Cubic MgZrCuZn from first principles

MgZrCuZn was derived from MgScCuZn (F-43m) by replacing Sc by Zr.

How was it computed?
We optimised the atoms and lattice with plane-wave r2SCAN in our DFT code, keeping the symmetry. We then ran RPA@r2SCAN (VASP) on the result. For comparison we relaxed it with the hybrid HSE06 (our DFT code) and PBEsol (our DFT code).

Computing times, on virtual CPUs of a shared Intel Xeon server
Method | k-points | One run
r2SCAN (our DFT code) | 9×9×9 | 47 s on 1 CPU
r2SCAN (GPAW) | 9×9×9 | not given
PBEsol (our DFT code) | 9×9×9 | 32 s on 1 CPU
SCAN (GPAW) | 9×9×9 | not given
HSE06 (our DFT code) | 7×7×7 | 89 s on 2 CPUs
HISS (our DFT code) | 7×7×7 | 91 s on 2 CPUs
RPA@r2SCAN (VASP) | n/a | not given
One run is the wall time to compute the 4-atom cell from scratch, at fixed geometry with those k-points, plus any analysis of its bands, orbitals and charges, which differs between methods. The RPA's time for a cell covers about twenty starts of its program, on the primitive cell and several k-meshes, which count as one run.

The RPA's numerical error is about 5 meV per atom in a crystal with a clear gap and 15 in one without, or at times three times that, so it doesn't resolve smaller differences. HSE06 tends to make a metal's bands too wide and its moments too large, so a GGA is often nearer to measurement. The density of states is a broadened average over interpolated bands, and can be 20% or more from the value at the Fermi level itself.

Where are the atoms?
The crystal is cubic (F-43m). Its primitive cell in POSCAR format:
MgZrCuZn
1.0
0 3.2173 3.2173
3.2173 0 3.2173
3.2173 3.2173 0
Mg Zr Cu Zn
1 1 1 1
Direct
0.5 0.5 0.5
0 0 0
0.75 0.75 0.75
0.25 0.25 0.25

What is known of its stability?
At 0 K, r2SCAN finds no imaginary vibration at the zone centre.

What does the calculation predict?
Formation energy (eV/atom): r2SCAN gives −0.225, HSE06 gives −0.197, PBEsol gives −0.210, RPA@r2SCAN gives −0.201
Volume per atom (Å³): r2SCAN gives 16.65, HSE06 gives 16.92, PBEsol gives 16.33
Bulk modulus (GPa): HSE06 gives 94, PBEsol gives 102
Density of states at E_F (states/eV per atom): r2SCAN gives 0.38, HSE06 gives 0.35, PBEsol gives 0.41
Shear modulus (GPa): HSE06 gives 54, PBEsol gives 53
Debye temperature from elasticity (K): HSE06 gives 385, PBEsol gives 383
Highest phonon at Γ (cm⁻¹): r2SCAN gives 269, HSE06 gives 263, PBEsol gives 269

It has no band gap in r2SCAN. It has none in HSE06 or HISS either. Local-orbital optB88-vdW in the program CP2K has no result, as it failed a test of convergence.